Relaxed structures: W3Mo13

One point defect at a time was put into W3Mo13: Mo vacancy (site 2 of 7); Mo vacancy (site 3 of 7); Mo-on-W antisite (next to 7 Mo and 1 W). The perfect cell has 32 atoms. Its lattice was held, and the atoms relaxed.

W3Mo13 (Amm2), relaxed in r2SCAN:
{"group": "Amm2", "cell": {"a": 6.307, "b": 8.92, "c": 8.921}, "sites": [["Mo", "2a", 0, 0, 0.499], ["Mo", "2b", 0.5, 0, 0.4993], ["Mo", "2b", 0.5, 0, 0.9996], ["Mo", "4c", 0.2501, 0, 0.2495], ["Mo", "4d", 0, 0.2498, 0.2494], ["Mo", "4e", 0.5, 0.2496, 0.2494], ["Mo", "8f", 0.2502, 0.2498, 0.4994], ["W", "2a", 0, 0, 0.9999], ["W", "4c", 0.2502, 0, 0.7492]]}

W3Mo13 (Amm2), relaxed in PBEsol:
{"group": "Amm2", "cell": {"a": 6.267, "b": 8.862, "c": 8.864}, "sites": [["Mo", "2a", 0, 0, 0.499], ["Mo", "2b", 0.5, 0, 0.4992], ["Mo", "2b", 0.5, 0, 0.9997], ["Mo", "4c", 0.2502, 0, 0.2496], ["Mo", "4d", 0, 0.2497, 0.2494], ["Mo", "4e", 0.5, 0.2496, 0.2494], ["Mo", "8f", 0.2502, 0.2498, 0.4994], ["W", "2a", 0, 0, 0], ["W", "4c", 0.2503, 0, 0.7491]]}

A neutral Mo vacancy (site 2 of 7) in W3Mo13 (Amm2), 32-atom cell, relaxed in r2SCAN:
{"group": "Imm2", "cell": {"a": 8.92, "b": 12.614, "c": 8.921}, "sites": [["Mo", "2a", 0, 0, 0.4992], ["Mo", "2b", 0, 0.5, 0.499], ["Mo", "2b", 0, 0.5, 0.9994], ["Mo", "4c", 0.2475, 0, 0.2467], ["Mo", "4c", 0.2481, 0, 0.7518], ["Mo", "4d", 0, 0.1244, 0.2486], ["Mo", "4d", 0, 0.25, 0.4987], ["Mo", "4d", 0, 0.3753, 0.2493], ["Mo", "8e", 0.2487, 0.1244, 0.9995], ["Mo", "8e", 0.2494, 0.3755, 0.9995], ["Mo", "8e", 0.2498, 0.2501, 0.2492], ["W", "4d", 0, 0.1242, 0.7505], ["W", "4d", 0, 0.2478, 0.9996], ["W", "4d", 0, 0.3754, 0.7497]]}

A neutral Mo vacancy (site 2 of 7) in W3Mo13 (Amm2), 32-atom cell, relaxed in PBEsol:
{"group": "Imm2", "cell": {"a": 8.862, "b": 12.533, "c": 8.864}, "sites": [["Mo", "2a", 0, 0, 0.4988], ["Mo", "2a", 0, 0, 0.9996], ["Mo", "2b", 0, 0.5, 0.4991], ["Mo", "4c", 0.2474, 0.5, 0.2468], ["Mo", "4c", 0.2483, 0.5, 0.7518], ["Mo", "4d", 0, 0.1246, 0.2492], ["Mo", "4d", 0, 0.25, 0.4987], ["Mo", "4d", 0, 0.3758, 0.2485], ["Mo", "8e", 0.2487, 0.3757, 0.9995], ["Mo", "8e", 0.2494, 0.1245, 0.9995], ["Mo", "8e", 0.2497, 0.2499, 0.2493], ["W", "4d", 0, 0.1246, 0.7498], ["W", "4d", 0, 0.2522, 0.9998], ["W", "4d", 0, 0.376, 0.7507]]}

A neutral Mo vacancy (site 3 of 7) in W3Mo13 (Amm2), 32-atom cell, relaxed in r2SCAN:
{"group": "Imm2", "cell": {"a": 8.92, "b": 12.614, "c": 8.921}, "sites": [["Mo", "2a", 0, 0, 0.4994], ["Mo", "2a", 0, 0, 0.9999], ["Mo", "2b", 0, 0.5, 0.9997], ["Mo", "4c", 0.2475, 0.5, 0.2521], ["Mo", "4c", 0.248, 0.5, 0.747], ["Mo", "4d", 0, 0.1247, 0.2498], ["Mo", "4d", 0, 0.2524, 0.4993], ["Mo", "4d", 0, 0.3756, 0.2501], ["Mo", "8e", 0.2486, 0.3756, 0.4992], ["Mo", "8e", 0.249, 0.1246, 0.4993], ["Mo", "8e", 0.2497, 0.2499, 0.2495], ["W", "4d", 0, 0.1247, 0.7486], ["W", "4d", 0, 0.25, 0.0001], ["W", "4d", 0, 0.3757, 0.7481]]}

A neutral Mo vacancy (site 3 of 7) in W3Mo13 (Amm2), 32-atom cell, relaxed in PBEsol:
{"group": "Imm2", "cell": {"a": 8.862, "b": 12.533, "c": 8.864}, "sites": [["Mo", "2a", 0, 0, 0.9997], ["Mo", "2b", 0, 0.5, 0.4992], ["Mo", "2b", 0, 0.5, 0], ["Mo", "4c", 0.2474, 0, 0.2521], ["Mo", "4c", 0.2482, 0, 0.747], ["Mo", "4d", 0, 0.1243, 0.2504], ["Mo", "4d", 0, 0.2476, 0.4992], ["Mo", "4d", 0, 0.3754, 0.25], ["Mo", "8e", 0.2485, 0.1244, 0.4993], ["Mo", "8e", 0.2489, 0.3755, 0.4993], ["Mo", "8e", 0.2496, 0.2501, 0.2495], ["W", "4d", 0, 0.1241, 0.7478], ["W", "4d", 0, 0.25, 0.0001], ["W", "4d", 0, 0.3754, 0.7485]]}

A neutral Mo-on-W antisite (next to 7 Mo and 1 W) in W3Mo13 (Amm2), 32-atom cell, relaxed in r2SCAN:
32
Lattice="0 -8.9202 0 6.307 -4.4601 4.4605 -6.307 4.4601 4.4605" pbc="T T T"
Mo 1.577 -8.92 2.226
Mo 0 -6.692 2.225
W -1.577 -4.46 2.223
W 1.578 -4.46 2.223
Mo 0 -2.228 2.225
Mo -1.578 0 2.226
Mo 4.729 -11.149 4.455
Mo 0.001 -8.92 4.454
Mo 3.152 -8.92 4.455
Mo -1.578 -6.691 4.455
Mo 1.578 -6.691 4.454
Mo 4.729 -6.691 4.455
Mo -3.155 -4.46 4.455
W 0 -4.46 4.46
Mo 3.154 -4.46 4.457
Mo -4.729 -2.228 4.456
Mo -1.578 -2.229 4.455
Mo 1.578 -2.229 4.454
Mo -3.153 0 4.453
Mo -4.729 2.228 4.456
Mo 1.578 -8.92 6.684
Mo -3.153 -6.687 6.686
Mo 0.001 -6.69 6.686
Mo 3.152 -6.688 6.686
Mo -1.578 -4.46 6.687
Mo 1.577 -4.46 6.686
Mo -3.153 -2.234 6.686
Mo 0.001 -2.23 6.686
Mo 3.152 -2.232 6.686
W -1.58 0 6.683
W 0.002 -8.92 8.918
Mo 0 -4.46 8.912

A neutral Mo-on-W antisite (next to 7 Mo and 1 W) in W3Mo13 (Amm2), 32-atom cell, relaxed in PBEsol:
32
Lattice="0 -8.8621 0 6.2666 -4.431 4.432 -6.2666 4.431 4.432" pbc="T T T"
Mo 1.568 -8.862 2.212
Mo 0 -6.65 2.211
W -1.568 -4.431 2.208
W 1.568 -4.431 2.208
Mo 0 -2.212 2.211
Mo -1.568 0 2.212
Mo 4.699 -11.076 4.427
Mo 0.002 -8.862 4.425
Mo 3.132 -8.862 4.427
Mo -1.568 -6.648 4.426
Mo 1.568 -6.649 4.427
Mo 4.699 -6.648 4.427
Mo -3.135 -4.431 4.427
W 0 -4.431 4.432
Mo 3.134 -4.431 4.43
Mo -4.699 -2.214 4.426
Mo -1.568 -2.214 4.426
Mo 1.568 -2.214 4.427
Mo -3.133 0 4.424
Mo -4.699 2.214 4.426
Mo 1.568 -8.862 6.641
Mo -3.133 -6.642 6.643
Mo 0.001 -6.646 6.643
Mo 3.132 -6.645 6.643
Mo -1.568 -4.431 6.645
Mo 1.568 -4.431 6.644
Mo -3.133 -2.22 6.643
Mo 0.001 -2.216 6.643
Mo 3.132 -2.217 6.643
W -1.569 0 6.64
W 0.002 -8.862 8.861
Mo 0 -4.431 8.855
